Zr2SnPtSe8 (P3m1)

The starting structure is that of PtSe2 (P-3m1), with 1/2 of the Pt replaced by Zr and 1/4 of the Pt replaced by Sn in one ordered arrangement.

How was it computed?
We optimised the atoms and lattice with plane-wave r2SCAN+D3(BJ) in our DFT code, keeping the symmetry. For comparison we relaxed it with the hybrid HSE06+D3(BJ) (our DFT code) and rVV10 (our DFT code).

Computing times, on virtual CPUs of a shared Intel Xeon server
Method | k-points | One run
r2SCAN+D3(BJ) (our DFT code) | 9×9×1 | 2 min on 1 CPU
rVV10 (our DFT code) | 9×9×1 | 1.8 min on 1 CPU
r2SCAN+SOC (our DFT code) | 9×9×1 | 2.5 min on 2 CPUs
HSE06+D3(BJ) (our DFT code) | 4×4×1 | 1.7 min on 2 CPUs
One run is the wall time to compute the 12-atom cell from scratch, at fixed geometry with those k-points, plus any analysis of its bands, orbitals and charges, which differs between methods. Semilocal runs correct the energies, forces and stresses of HSE06+D3(BJ) (our DFT code) for a coarse k-mesh, and a single run's time leaves them out.

Spin-orbit coupling is left out of the properties listed below, though the crystal holds Pt. HSE06+D3(BJ) (our DFT code): In tests on layered crystals, this functional made a layer's own lattice about 1% too small, and put the layers about 3% too close. The HSE06+D3(BJ) k-mesh is coarse, which can put its gap about 0.05 eV off. The density of states is a broadened average over interpolated bands, and can be 20% or more from the value at the Fermi level itself.

Where are the atoms?
The crystal is trigonal (P3m1). Its primitive cell in extended XYZ format, in Å:
12
Lattice="1.8869 -3.2682 0 1.8869 3.2682 0 0 0 23.9395" pbc="T T T"
Se 1.887 -1.089 4.433
Se 1.887 1.089 1.367
Se 1.887 -1.089 10.612
Se 1.887 1.089 7.578
Se 1.887 -1.089 16.67
Se 1.887 1.089 13.758
Se 1.887 -1.089 22.124
Se 1.887 1.089 19.215
Zr 0 0 6.007
Zr 0 0 12.184
Sn 0 0 23.717
Pt 0 0 17.943

What does the calculation predict?
Property | Method and value
Band gap (eV) | r2SCAN+D3(BJ) gives 0.26, HSE06+D3(BJ) gives 0.20, rVV10 gives 0.00
Formation energy (eV/atom) | r2SCAN+D3(BJ) gives −1.007, HSE06+D3(BJ) gives −0.993, rVV10 gives −0.817
Volume per atom (Å³) | r2SCAN+D3(BJ) gives 24.61, HSE06+D3(BJ) gives 22.97, rVV10 gives 25.24
Bulk modulus (GPa) | rVV10 gives 38
Density of states within 0.4 eV of E_F (states/eV per atom) | rVV10 gives 0.18

BEEF-vdW in the program VASP disagrees on the volume per atom, giving 27.51 Å³. The tight-binding model GFN1-xTB has no result, as it relaxes the parent to another structure.

What is known of its stability?
At 0 K, r2SCAN+D3(BJ) finds no imaginary vibration at the zone centre.